Computed properties of Ti2N (P63/mmc)

This crystal was modelled from Mo2N (P63/mmc; itself a constructed crystal) by replacing Mo by Ti.

We optimised the atoms and lattice with plane-wave PBEsol in our DFT code, keeping the symmetry. For comparison we relaxed it with the hybrid HSE06 (our DFT code).

Computing times, on virtual CPUs of a shared AMD EPYC server
Method | k-points | One run
PBEsol (our DFT code) | 15×15×4 | 21 s on 1 CPU
r2SCAN (our DFT code) | 15×15×4 | 21 s on 1 CPU
TM (VASP) | 15×15×4 | not given
HSE06 (our DFT code) | 12×12×3 | 19 s on 4 CPUs
HSE12s+SOC (our DFT code) | 12×12×3 | 72 s on 12 CPUs
PBEsol+DMFT (w2dynamics) | 24×24×6 | not given
One run is the wall time to compute the 6-atom cell from scratch, at fixed geometry with those k-points, plus any analysis of its bands, orbitals and charges, which differs between methods. DMFT's k-points and times are for primitive cells, which can have fewer atoms, and one run covers its bands and all the iterations of its loop.

A machine-learned potential finds that this structure, once disturbed, distorts and gains at least 66 meV per atom. The plasma energy is the unscreened one, from the bands' slopes on the Fermi surface, which was sampled on a fine grid of its own, and not on the k-mesh. It is not the plasmon's energy, which is shifted by transitions between bands. Among metals that have been measured, Drude fits to optical data mostly come within 10% of such values for simple and noble metals. They are up to about 40% lower for transition metals and their compounds, and lower still for strongly correlated ones. The mean over directions is a root mean square. The product ρλ of resistivity and mean free path follows from the Fermi surface alone, which was sampled on a fine grid of its own, and not on the k-mesh. It assumes one mean free path λ for all electrons, and gives neither ρ nor λ by itself. The smaller it is, the less resistivity a thin film's or wire's surfaces add. As a guide to real films it is rough: among metals that have been measured, fits to resistivity against thickness match it for some, and are larger for most, at times tenfold. The mean over directions is a harmonic one. HSE06 tends to make a metal's bands too wide and its moments too large, so a GGA is often nearer to measurement.

data_Ti2N
_symmetry_space_group_name_H-M 'P63/mmc'
_symmetry_Int_Tables_number 194
_cell_length_a 2.888
_cell_length_b 2.888
_cell_length_c 10.137
_cell_angle_alpha 90
_cell_angle_beta 90
_cell_angle_gamma 120
loop_
_atom_site_label
_atom_site_fract_x
_atom_site_fract_y
_atom_site_fract_z
N1 0.3333 0.6667 0.25
Ti1 0.6667 0.3333 0.121

Property | Method and value
Formation energy (eV/atom) | PBEsol gives −1.014, HSE06 gives −0.948
Volume per atom (Å³) | PBEsol gives 12.20, HSE06 gives 12.42
Drude plasma energy (mean over directions), in eV | PBEsol gives 2.94
Resistivity times mean free path, ρλ (mean over directions), in 10⁻¹⁶ Ω m² | PBEsol gives 11.5

It has no band gap in PBEsol, and the states at the Fermi level are mainly Ti d. It has none in HSE06 or HSE12s+SOC either. Local-orbital LDA in the program SIESTA disagrees on the formation energy, giving −1.333 eV/atom. Dynamical mean-field theory (PBEsol+DMFT in w2dynamics; U = 4.6 eV and J = 0.57 eV on Ti d; a static U of 6 eV on N p) describes the paramagnet at 600 K. Such results depend on U and J, and some true Mott insulators stay metals. The paramagnet is a Fermi liquid. It has a mass enhancement of 1.3 and no large unscreened d moment.

A sample of this composition has been made, with a cell that fits P42/mnm (quoted by Ji et al., 2018).

At 0 K, PBEsol finds it unstable, with imaginary vibration at the zone centre (down to 34i cm⁻¹).